Relaxed structures: Cd4HgSeTe4

One point defect at a time was put into Cd4HgSeTe4: Hg-on-Cd antisite (next to 4 Te); Cd vacancy (next to 1 Se and 3 Te); Te vacancy (next to 4 Cd). The perfect cell has 30 atoms. Its lattice was held, and the atoms relaxed.

Cd4HgSeTe4 (Cm), relaxed in r2SCAN:
{"group": "Cm", "cell": {"a": 7.921, "b": 22.938, "c": 4.594, "beta": 125.45}, "sites": [["Cd", "4b", 0.0047, 0.2992, 0.0047], ["Cd", "4b", 0.0059, 0.0935, 0.006], ["Hg", "2a", 0.4812, 0, 0.9808], ["Se", "2a", 0.2499, 0, 0.2498], ["Te", "4b", 0.2494, 0.402, 0.2495], ["Te", "4b", 0.2494, 0.1971, 0.2495]]}

Cd4HgSeTe4 (Cm), relaxed in PBEsol:
{"group": "Cm", "cell": {"a": 7.842, "b": 22.706, "c": 4.55, "beta": 125.46}, "sites": [["Cd", "4b", 0.0052, 0.2991, 0.0051], ["Cd", "4b", 0.0055, 0.0936, 0.0056], ["Hg", "2a", 0.4802, 0, 0.9799], ["Se", "2a", 0.2501, 0, 0.25], ["Te", "4b", 0.2493, 0.402, 0.2494], ["Te", "4b", 0.2499, 0.197, 0.2499]]}

A neutral Hg-on-Cd antisite (next to 4 Te) in Cd4HgSeTe4 (Cm), 30-atom cell, relaxed in r2SCAN:
30
Lattice="-4.5944 0 -6.4525 -9.1888 0 6.4525 -2.2972 11.4692 -3.2262" pbc="T T T"
Hg -4.598 11.467 -6.329
Te -6.89 2.246 -4.836
Te -6.891 6.947 -4.834
Hg -11.486 4.629 -3.264
Cd -6.892 4.605 -3.257
Cd -11.486 9.329 -3.259
Cd -6.891 9.325 -3.264
Hg -6.893 0 -3.104
Se -9.189 -0.001 -1.613
Se -4.596 -0.001 -1.611
Te -13.788 4.518 -1.606
Te -9.184 4.518 -1.606
Te -4.594 4.517 -1.609
Te -13.783 9.22 -1.608
Te -9.188 9.223 -1.608
Te -4.593 9.222 -1.61
Cd -13.78 2.139 -0.038
Cd -9.189 2.141 -0.036
Cd -4.595 2.143 -0.035
Cd -13.783 6.861 -0.03
Cd -9.196 6.86 -0.034
Cd -4.588 6.86 -0.035
Te -11.485 2.244 1.618
Te -6.892 2.247 1.619
Te -11.487 6.946 1.618
Te -6.891 6.963 1.604
Se -11.486 11.467 1.613
Cd -11.486 4.604 3.195
Cd -11.485 9.324 3.188
Hg -6.894 0.004 3.348

A neutral Hg-on-Cd antisite (next to 4 Te) in Cd4HgSeTe4 (Cm), 30-atom cell, relaxed in PBEsol:
30
Lattice="-4.5497 0 -6.387 -9.0994 0 6.387 -2.2748 11.3532 -3.1935" pbc="T T T"
Hg -4.552 11.352 -6.26
Te -6.823 2.225 -4.786
Te -6.824 6.878 -4.787
Hg -11.375 4.578 -3.233
Cd -6.824 4.56 -3.226
Cd -11.374 9.23 -3.225
Cd -6.824 9.227 -3.229
Hg -6.826 0.001 -3.067
Se -9.1 -0.001 -1.598
Se -4.551 -0.001 -1.597
Te -13.654 4.473 -1.592
Te -9.094 4.472 -1.592
Te -4.549 4.471 -1.594
Te -13.649 9.126 -1.591
Te -9.098 9.128 -1.592
Te -4.549 9.129 -1.593
Cd -13.647 2.123 -0.035
Cd -9.099 2.123 -0.034
Cd -4.55 2.124 -0.033
Cd -13.649 6.79 -0.031
Cd -9.105 6.79 -0.035
Cd -4.544 6.791 -0.037
Te -11.373 2.223 1.602
Te -6.824 2.223 1.603
Te -11.375 6.878 1.599
Te -6.823 6.892 1.586
Se -11.375 11.351 1.596
Cd -11.375 4.559 3.16
Cd -11.373 9.226 3.158
Hg -6.827 0.001 3.32

A neutral Cd vacancy (next to 1 Se and 3 Te) in Cd4HgSeTe4 (Cm), 30-atom cell, relaxed in r2SCAN:
29
Lattice="-4.5944 0 -6.4525 -9.1888 0 6.4525 -2.2972 11.4692 -3.2262" pbc="T T T"
Te -6.703 2.271 -4.968
Te -6.87 6.948 -4.834
Cd -6.885 4.533 -3.317
Cd -11.501 9.335 -3.283
Cd -6.867 9.371 -3.294
Cd -11.581 4.571 -3.187
Hg -6.89 0.159 -3.135
Se -9.214 0.022 -1.633
Se -4.562 0.034 -1.647
Te -9.193 4.493 -1.627
Te -4.589 4.517 -1.613
Te -13.8 9.237 -1.599
Te -9.188 9.237 -1.613
Te -4.591 9.256 -1.587
Te -13.796 4.307 -1.454
Cd -13.782 6.783 -0.14
Cd -9.267 2.131 0.032
Cd -4.519 2.133 0.008
Cd -9.201 6.857 -0.049
Cd -4.585 6.868 -0.037
Hg -9.35 11.451 0.21
Te -11.674 2.251 1.521
Te -6.899 2.224 1.63
Te -11.503 6.902 1.628
Te -6.906 6.913 1.635
Cd -11.504 9.359 3.119
Cd -11.393 4.508 3.218
Hg -11.278 0.128 3.325
Se -9.196 0.152 4.981

A neutral Cd vacancy (next to 1 Se and 3 Te) in Cd4HgSeTe4 (Cm), 30-atom cell, relaxed in PBEsol:
29
Lattice="-4.5497 0 -6.387 -9.0994 0 6.387 -2.2748 11.3532 -3.1935" pbc="T T T"
Te -6.581 2.249 -4.956
Te -6.801 6.876 -4.788
Cd -6.815 4.474 -3.295
Cd -6.804 9.273 -3.259
Cd -11.391 9.244 -3.247
Hg -6.83 0.16 -3.119
Cd -11.48 4.524 -3.14
Se -9.121 0.032 -1.618
Se -4.523 0.042 -1.632
Te -9.098 4.445 -1.616
Te -4.539 4.472 -1.605
Te -13.668 9.138 -1.576
Te -9.101 9.15 -1.59
Te -4.542 9.161 -1.575
Te -13.665 4.212 -1.407
Cd -13.643 6.694 -0.142
Cd -9.112 6.784 -0.051
Cd -9.183 2.121 0.047
Cd -4.458 2.127 0.02
Cd -4.545 6.796 -0.034
Hg -9.252 11.348 0.216
Te -11.598 2.228 1.483
Te -6.826 2.208 1.613
Te -11.389 6.829 1.617
Te -6.843 6.841 1.625
Cd -11.385 9.276 3.076
Cd -11.267 4.449 3.183
Hg -11.203 0.123 3.302
Se -9.116 0.188 4.94

A neutral Te vacancy (next to 4 Cd) in Cd4HgSeTe4 (Cm), 30-atom cell, relaxed in r2SCAN:
29
Lattice="-4.5944 0 -6.4525 -9.1888 0 6.4525 -2.2972 11.4692 -3.2262" pbc="T T T"
Hg -9.204 11.394 -6.325
Hg -4.605 11.458 -6.288
Cd -4.51 1.641 -6.046
Te -6.699 6.87 -5.036
Te -6.923 2.257 -4.794
Cd -6.831 9.234 -3.363
Cd -11.544 9.392 -3.287
Cd -6.883 4.685 -3.243
Cd -12.11 4.882 -2.881
Te -4.449 4.547 -1.669
Te -9.351 4.607 -1.708
Te -9.169 9.253 -1.692
Se -4.619 0.033 -1.562
Se -9.195 0.084 -1.615
Te -13.813 9.166 -1.602
Te -4.583 9.154 -1.61
Cd -13.792 6.347 -0.703
Cd -9.175 2.265 -0.065
Cd -4.671 2.244 -0.007
Cd -9.218 6.906 -0.038
Cd -4.587 6.791 0.056
Te -11.615 6.827 1.467
Te -6.943 6.968 1.648
Se -11.426 11.447 1.615
Te -6.979 2.524 1.739
Te -11.366 2.371 1.791
Cd -11.491 9.196 3.086
Hg -6.787 0.099 3.159
Cd -10.968 4.876 3.484

A neutral Te vacancy (next to 4 Cd) in Cd4HgSeTe4 (Cm), 30-atom cell, relaxed in PBEsol:
29
Lattice="-4.5497 0 -6.387 -9.0994 0 6.387 -2.2748 11.3532 -3.1935" pbc="T T T"
Hg -9.108 11.287 -6.253
Hg -4.567 11.351 -6.227
Cd -4.461 1.636 -5.981
Te -6.629 6.801 -4.991
Te -6.861 2.236 -4.741
Cd -6.762 9.136 -3.321
Cd -11.428 9.289 -3.26
Cd -6.811 4.637 -3.207
Cd -12.018 4.827 -2.869
Te -4.381 4.499 -1.674
Te -9.277 4.56 -1.71
Te -9.083 9.163 -1.678
Se -9.11 0.083 -1.605
Te -13.677 9.068 -1.586
Te -4.539 9.055 -1.585
Se -4.572 0.033 -1.543
Cd -13.651 6.295 -0.679
Cd -9.089 2.249 -0.068
Cd -9.137 6.837 -0.053
Cd -4.629 2.236 -0.006
Cd -4.543 6.708 0.049
Te -11.509 6.741 1.449
Te -6.882 6.892 1.62
Se -11.319 11.322 1.599
Te -6.915 2.502 1.722
Te -11.246 2.363 1.782
Cd -11.385 9.087 3.062
Hg -6.753 0.097 3.158
Cd -10.792 4.832 3.468
